Relaxed structures: RuWO5

Films of RuWO5 with (100) faces were cut to different thicknesses. Each has the bulk's composition, and bare surfaces. Indices refer to the conventional cell of the ordered crystal (Pmma). The in-plane lattice was held at the bulk's, and all atoms relaxed.

RuWO5 (Pmma), relaxed in r2SCAN:
{"group": "Pmma", "cell": {"a": 3.852, "b": 3.726, "c": 12.629}, "sites": [["O", "2e", 0.25, 0, 0.0724], ["O", "2e", 0.25, 0, 0.4357], ["O", "2e", 0.25, 0, 0.7548], ["O", "2f", 0.25, 0.5, 0.5977], ["O", "2f", 0.25, 0.5, 0.9096], ["Ru", "2e", 0.25, 0, 0.592], ["W", "2e", 0.25, 0, 0.8917]]}

RuWO5 (Pmma), relaxed in PBEsol:
{"group": "Pmma", "cell": {"a": 3.848, "b": 3.728, "c": 12.525}, "sites": [["O", "2e", 0.25, 0, 0.0719], ["O", "2e", 0.25, 0, 0.4357], ["O", "2e", 0.25, 0, 0.7533], ["O", "2f", 0.25, 0.5, 0.5981], ["O", "2f", 0.25, 0.5, 0.9087], ["Ru", "2e", 0.25, 0, 0.5931], ["W", "2e", 0.25, 0, 0.8924]]}

The (100) surface of RuWO5 (Pmma), 3.8 Å film, relaxed in r2SCAN:
14
Lattice="12.6314 0 0 0 3.7261 0 0 0 14.9239" pbc="T T F"
O 11.487 1.863 6.231
O 7.61 1.863 6.365
O 0.85 0 6.475
O 5.592 0 6.522
Ru 7.487 0 6.58
O 9.555 0 6.721
W 11.301 0 6.744
W 1.33 0 8.18
O 3.076 0 8.203
Ru 5.145 0 8.344
O 7.04 0 8.402
O 11.782 0 8.449
O 5.021 1.863 8.559
O 1.144 1.863 8.693

The (100) surface of RuWO5 (Pmma), 3.8 Å film, relaxed in PBEsol:
14
Lattice="12.5247 0 0 0 3.7276 0 0 0 14.9239" pbc="T T F"
O 11.376 1.864 6.25
O 7.549 1.864 6.363
O 0.834 0 6.457
O 5.552 0 6.522
Ru 7.441 0 6.585
O 9.456 0 6.73
W 11.216 0 6.749
W 1.309 0 8.175
O 3.069 0 8.194
Ru 5.084 0 8.339
O 6.973 0 8.402
O 11.691 0 8.467
O 4.976 1.864 8.561
O 1.149 1.864 8.673

The (100) surface of RuWO5 (Pmma), 5.8 Å film, relaxed in r2SCAN:
21
Lattice="12.6314 0 0 0 3.7261 0 0 0 16.8478" pbc="T T F"
O 11.467 1.863 6.142
O 7.597 1.863 6.188
O 9.527 0 6.293
Ru 7.514 0 6.415
O 5.66 0 6.577
W 11.276 0 6.576
O 0.63 0 6.774
W 1.485 0 8.424
O 3.235 0 8.424
Ru 5.236 0 8.424
O 7.223 0 8.424
O 11.168 0 8.424
O 1.299 1.863 8.424
O 5.156 1.863 8.424
O 0.63 0 10.074
O 5.66 0 10.271
W 11.276 0 10.272
Ru 7.514 0 10.433
O 9.527 0 10.555
O 7.597 1.863 10.66
O 11.467 1.863 10.706

The (100) surface of RuWO5 (Pmma), 5.8 Å film, relaxed in PBEsol:
21
Lattice="12.5247 0 0 0 3.7276 0 0 0 16.8478" pbc="T T F"
O 11.364 1.864 6.139
O 7.524 1.864 6.172
O 9.426 0 6.296
Ru 7.46 0 6.391
O 5.618 0 6.6
W 11.189 0 6.572
O 0.639 0 6.753
W 1.459 0 8.424
O 3.214 0 8.424
Ru 5.183 0 8.424
O 7.169 0 8.424
O 11.106 0 8.424
O 1.278 1.864 8.424
O 5.095 1.864 8.424
O 0.639 0 10.095
O 5.618 0 10.247
W 11.189 0 10.276
Ru 7.46 0 10.457
O 9.426 0 10.552
O 7.524 1.864 10.676
O 11.364 1.864 10.709

The (100) surface of RuWO5 (Pmma), 7.7 Å film, relaxed in r2SCAN:
28
Lattice="12.6314 0 0 0 3.7261 0 0 0 18.7717" pbc="T T F"
O 11.502 1.863 6.185
O 7.644 1.863 6.324
O 5.653 0 6.475
Ru 7.544 0 6.503
O 0.782 0 6.579
O 9.587 0 6.579
W 11.34 0 6.661
O 3.161 0 8.148
W 1.442 0 8.268
Ru 5.209 0 8.312
O 7.166 0 8.407
O 5.131 1.863 8.38
O 11.635 0 8.457
O 1.189 1.863 8.494
O 0.997 0 10.315
O 11.442 1.863 10.278
O 5.465 0 10.364
O 7.5 1.863 10.392
Ru 7.422 0 10.46
W 11.19 0 10.504
O 9.47 0 10.624
W 1.292 0 12.111
O 3.044 0 12.193
O 11.849 0 12.193
Ru 5.088 0 12.269
O 6.979 0 12.297
O 4.988 1.863 12.448
O 1.129 1.863 12.587

The (100) surface of RuWO5 (Pmma), 7.7 Å film, relaxed in PBEsol:
28
Lattice="12.5247 0 0 0 3.7276 0 0 0 18.7717" pbc="T T F"
O 11.399 1.864 6.167
O 7.578 1.864 6.337
O 5.603 0 6.502
Ru 7.493 0 6.521
O 0.791 0 6.563
O 9.49 0 6.58
W 11.257 0 6.64
O 3.141 0 8.187
W 1.405 0 8.277
Ru 5.141 0 8.334
O 7.098 0 8.426
O 11.568 0 8.446
O 5.069 1.864 8.393
O 1.177 1.864 8.496
O 0.957 0 10.325
O 5.427 0 10.346
O 11.348 1.864 10.276
Ru 7.383 0 10.438
O 7.455 1.864 10.378
W 11.12 0 10.495
O 9.383 0 10.585
W 1.268 0 12.132
O 3.034 0 12.192
O 11.733 0 12.209
Ru 5.032 0 12.251
O 6.922 0 12.27
O 4.946 1.864 12.435
O 1.126 1.864 12.605

The (100) surface of RuWO5 (Pmma), 9.6 Å film, relaxed in r2SCAN:
35
Lattice="12.6314 0 0 0 3.7261 0 0 0 20.6957" pbc="T T F"
O 11.553 1.863 6.182
O 7.62 1.863 6.276
O 9.595 0 6.445
O 5.612 0 6.466
Ru 7.492 0 6.467
W 11.341 0 6.593
O 0.781 0 6.711
O 3.127 0 8.33
Ru 5.188 0 8.346
W 1.406 0 8.426
O 7.129 0 8.382
O 11.495 0 8.4
O 5.113 1.863 8.38
O 1.155 1.863 8.573
O 0.78 0 10.348
O 5.485 0 10.348
Ru 7.467 0 10.348
O 9.461 0 10.348
W 11.193 0 10.348
O 7.532 1.863 10.348
O 11.433 1.863 10.348
O 1.155 1.863 12.123
W 1.406 0 12.27
Ru 5.188 0 12.349
O 7.129 0 12.314
O 11.495 0 12.296
O 5.113 1.863 12.316
O 3.127 0 12.366
O 0.781 0 13.985
W 11.341 0 14.103
O 5.612 0 14.229
Ru 7.492 0 14.228
O 9.595 0 14.251
O 7.62 1.863 14.42
O 11.553 1.863 14.514

The (100) surface of RuWO5 (Pmma), 9.6 Å film, relaxed in PBEsol:
35
Lattice="12.5247 0 0 0 3.7276 0 0 0 20.6957" pbc="T T F"
O 11.431 1.864 6.181
O 7.562 1.864 6.278
O 5.575 0 6.513
Ru 7.451 0 6.5
O 9.483 0 6.48
W 11.248 0 6.585
O 0.774 0 6.681
O 3.107 0 8.319
W 1.373 0 8.413
Ru 5.111 0 8.369
O 7.057 0 8.41
O 11.444 0 8.402
O 5.036 1.864 8.403
O 1.146 1.864 8.554
O 0.785 0 10.348
O 5.454 0 10.348
Ru 7.429 0 10.348
O 9.385 0 10.348
W 11.132 0 10.348
O 7.49 1.864 10.348
O 11.343 1.864 10.348
O 1.146 1.864 12.142
W 1.373 0 12.282
Ru 5.111 0 12.327
O 7.057 0 12.286
O 11.444 0 12.294
O 5.036 1.864 12.293
O 3.107 0 12.376
O 0.774 0 14.015
W 11.248 0 14.111
O 5.575 0 14.182
Ru 7.451 0 14.196
O 9.483 0 14.216
O 7.562 1.864 14.418
O 11.431 1.864 14.514
